Relaxed structures: CHBr3

Hydrostatic pressure was applied to CHBr3. The atoms and the lattice relaxed at each pressure.

CHBr3 (P63), relaxed in LDA (CP2K):
{"group": "P6_3", "cell": {"a": 6.101, "c": 6.616}, "sites": [["Br", "6c", 0.0489, 0.7041, 0.4957], ["C", "2b", "1/3", "2/3", 0.5793], ["H", "2b", "1/3", "2/3", 0.7447]]}

CHBr3 (P63), at 1.5 GPa, relaxed in HSE06+D3 (VASP):
{"group": "P6_3", "cell": {"a": 6.169, "c": 6.786}, "sites": [["Br", "6c", 0.0563, 0.704, 0.4979], ["C", "2b", "1/3", "2/3", 0.5788], ["H", "2b", "1/3", "2/3", 0.7385]]}

CHBr3 (P63), at 1.5 GPa, relaxed in rVV10 (our DFT code):
{"group": "P6_3", "cell": {"a": 6.105, "c": 6.571}, "sites": [["Br", "6c", 0.0451, 0.702, 0.4955], ["C", "2b", "1/3", "2/3", 0.5793], ["H", "2b", "1/3", "2/3", 0.7451]]}

CHBr3 (P63), at 1.5 GPa, relaxed in r2SCAN+D3(BJ) (our DFT code):
{"group": "P6_3", "cell": {"a": 6.104, "c": 6.597}, "sites": [["Br", "6c", 0.0475, 0.6984, 0.4963], ["C", "2b", "1/3", "2/3", 0.5791], ["H", "2b", "1/3", "2/3", 0.7431]]}

CHBr3 (P63), at 1.5 GPa, relaxed in LDA (CP2K):
{"group": "P6_3", "cell": {"a": 5.974, "c": 6.365}, "sites": [["Br", "6c", 0.0401, 0.6994, 0.4937], ["C", "2b", "1/3", "2/3", 0.5791], ["H", "2b", "1/3", "2/3", 0.7508]]}

CHBr3 (P63), at 3 GPa, relaxed in HSE06+D3 (VASP):
{"group": "P6_3", "cell": {"a": 6.033, "c": 6.518}, "sites": [["Br", "6c", 0.0487, 0.7015, 0.4957], ["C", "2b", "1/3", "2/3", 0.5789], ["H", "2b", "1/3", "2/3", 0.745]]}

CHBr3 (P63), at 3 GPa, relaxed in rVV10 (our DFT code):
{"group": "P6_3", "cell": {"a": 6.011, "c": 6.403}, "sites": [["Br", "6c", 0.0392, 0.6994, 0.4943], ["C", "2b", "1/3", "2/3", 0.5791], ["H", "2b", "1/3", "2/3", 0.749]]}

CHBr3 (P63), at 3 GPa, relaxed in r2SCAN+D3(BJ) (our DFT code):
{"group": "P6_3", "cell": {"a": 5.996, "c": 6.406}, "sites": [["Br", "6c", 0.0413, 0.6962, 0.4948], ["C", "2b", "1/3", "2/3", 0.5789], ["H", "2b", "1/3", "2/3", 0.7476]]}

CHBr3 (P63), at 3 GPa, relaxed in LDA (CP2K):
{"group": "P6_3", "cell": {"a": 5.89, "c": 6.213}, "sites": [["Br", "6c", 0.0345, 0.6968, 0.4927], ["C", "2b", "1/3", "2/3", 0.5786], ["H", "2b", "1/3", "2/3", 0.7544]]}

CHBr3 (P63), at 4.5 GPa, relaxed in HSE06+D3 (VASP):
{"group": "P6_3", "cell": {"a": 5.937, "c": 6.348}, "sites": [["Br", "6c", 0.043, 0.6995, 0.4944], ["C", "2b", "1/3", "2/3", 0.5787], ["H", "2b", "1/3", "2/3", 0.7491]]}

CHBr3 (P63), at 4.5 GPa, relaxed in rVV10 (our DFT code):
{"group": "P6_3", "cell": {"a": 5.939, "c": 6.28}, "sites": [["Br", "6c", 0.0348, 0.6975, 0.4935], ["C", "2b", "1/3", "2/3", 0.5787], ["H", "2b", "1/3", "2/3", 0.7518]]}

CHBr3 (P63), at 4.5 GPa, relaxed in r2SCAN+D3(BJ) (our DFT code):
{"group": "P6_3", "cell": {"a": 5.917, "c": 6.271}, "sites": [["Br", "6c", 0.0367, 0.6948, 0.4939], ["C", "2b", "1/3", "2/3", 0.5786], ["H", "2b", "1/3", "2/3", 0.7508]]}

CHBr3 (P63), at 4.5 GPa, relaxed in LDA (CP2K):
{"group": "P6_3", "cell": {"a": 5.824, "c": 6.101}, "sites": [["Br", "6c", 0.0303, 0.695, 0.492], ["C", "2b", "1/3", "2/3", 0.5781], ["H", "2b", "1/3", "2/3", 0.7569]]}
